Computed properties of UPdZn4 (F-43m)

This crystal was built from UPdCu4 (F-43m) by replacing Cu by Zn.

PBEsol: plane-wave DFT (VASP), gave the structure
PBEsol+SOC: plane-wave DFT (VASP), at the PBEsol geometry

Computing times, on virtual CPUs of a shared Intel Xeon server
Method | k-points | One run
PBEsol (VASP) | 10×10×10 | 2.9 min on 2 CPUs
PBEsol+SOC (VASP) | 10×10×10 | 4.6 min on 16 CPUs
r2SCAN (VASP) | 10×10×10 | 4.2 min on 16 CPUs
mBEEF (VASP) | 10×10×10 | 6.5 min on 16 CPUs
One run is the wall time to compute the 6-atom cell from scratch, at fixed geometry with those k-points, plus any analysis of its bands, orbitals and charges, which differs between methods.

A machine-learned potential finds that this structure, once disturbed, distorts and gains at least 54 meV per atom. In compounds of U, Np and Pu the orbital moment opposes the spin and is usually the larger, so a spin moment doesn't compare with a measured moment. Several 5f metals to which DFT gives moments, such as δ-Pu and UAl2, really have no magnetic order. Spin-orbit coupling is strong in a 5f shell, and a method leaves it out unless its name or settings say otherwise. Spin-orbit coupling splits 5f bands by about 1 eV, so the gaps, masses and densities of states of a method without it are rough. PBEsol: Without a Hubbard U, the 5f levels lie too near the Fermi level, and PBEsol's volumes for magnetic 5f compounds are typically 4 to 5% below the measured ones. PBEsol+SOC: Without a Hubbard U, the 5f levels lie too near the Fermi level. The density of states is a broadened average over interpolated bands, and can be 20% or more from the value at the Fermi level itself. Bulk UPdZn4 was computed with parallel spins. At its relaxed geometry under PBEsol, one antiparallel start ends within 15 meV per magnetic atom, so the true order is left open.

data_UPdZn4
_symmetry_space_group_name_H-M 'F-43m'
_symmetry_Int_Tables_number 216
_cell_length_a 7.31
_cell_length_b 7.31
_cell_length_c 7.31
_cell_angle_alpha 90
_cell_angle_beta 90
_cell_angle_gamma 90
loop_
_atom_site_label
_atom_site_fract_x
_atom_site_fract_y
_atom_site_fract_z
Zn1 0.1242 0.1242 0.6242
Pd1 0.25 0.25 0.25
U1 0 0 0

Method | Formation energy (eV/atom) | Spin moment per atom (μB) | Volume per atom (Å³) | Density of states at E_F (states/eV per atom)
PBEsol | 0.052 | 0.50 | 16.27 | 1.54
PBEsol+SOC | n/a | 0.41 | n/a | 1.41

It has no band gap in PBEsol, and the states at the Fermi level are mainly U f. r2SCAN in the program VASP disagrees on the formation energy, giving −0.121 eV/atom.

At 0 K, the machine-learned potential SevenNet-l3i5 finds it unstable against strain. In PBEsol it is unstable against its elements.